Computed properties of Au4AgSb (Cmmm)

Au4AgSb was modelled from Au4AgIn (Cmmm) by replacing In by Sb.

How was it computed?
r2SCAN: meta-GGA DFT (our DFT code), gave the structure
PBEsol: plane-wave DFT (our DFT code), relaxed for itself
PET-MAD-S 1.6: machine-learned potential, relaxed for itself

Computing times, on virtual CPUs of a shared AMD EPYC server
Method | k-points | One run
r2SCAN (our DFT code) | 9×9×8 | 85 s on 1 CPU
r2SCAN (VASP) | 9×9×8 | not given
PBEsol (our DFT code) | 9×9×8 | 54 s on 1 CPU
r2SCAN+SOC (our DFT code) | 9×9×8 | 1.7 min on 2 CPUs
HISS (our DFT code) | 7×7×7 | 56 s on 6 CPUs
HSE06 (our DFT code) | 7×7×7 | 55 s on 6 CPUs
PET-MAD-S 1.6 | n/a | under 1 s on 1 CPU
One run is the wall time to compute the 6-atom cell from scratch, at fixed geometry with those k-points, plus any analysis of its bands, orbitals and charges, which differs between methods.

A machine-learned potential finds that this structure, once disturbed, distorts and gains at least 12 meV per atom. The density of states is a broadened average over interpolated bands, and can be 20% or more from the value at the Fermi level itself. A review of the runs doubts the density of states from HISS (our DFT code) and HSE06 (our DFT code), as the k-mesh, or the interpolation on it, may be too coarse.

Where are the atoms?
The crystal is orthorhombic (Cmmm). Its primitive cell in extended XYZ format, in Å:
6
Lattice="2.5192 -4.537 0 2.5192 4.537 0 0 0 4.9547" pbc="T T T"
Ag 0 0 0
Sb 2.519 0 2.477
Au 2.519 -1.57 0
Au 2.519 1.57 0
Au 2.519 -3.051 2.477
Au 2.519 3.051 2.477

What does the calculation predict?
Formation energy (eV/atom): r2SCAN gives 0.051, PBEsol gives 0.021, PET-MAD-S 1.6 gives 0.062
Volume per atom (Å³): r2SCAN gives 18.88, PBEsol gives 18.25, PET-MAD-S 1.6 gives 19.22
Bulk modulus (GPa): PET-MAD-S 1.6 gives 99
Density of states at E_F (states/eV per atom): r2SCAN gives 0.30, PBEsol gives 0.30
Highest phonon at Γ (cm⁻¹): PBEsol gives 147, PET-MAD-S 1.6 gives 129

It has no band gap in r2SCAN. It has none in HISS or HSE06 either.

What is known of its stability?
At 0 K, PBEsol finds it unstable, with imaginary vibration at the zone centre (down to 28i cm⁻¹). In r2SCAN it is unstable against its elements.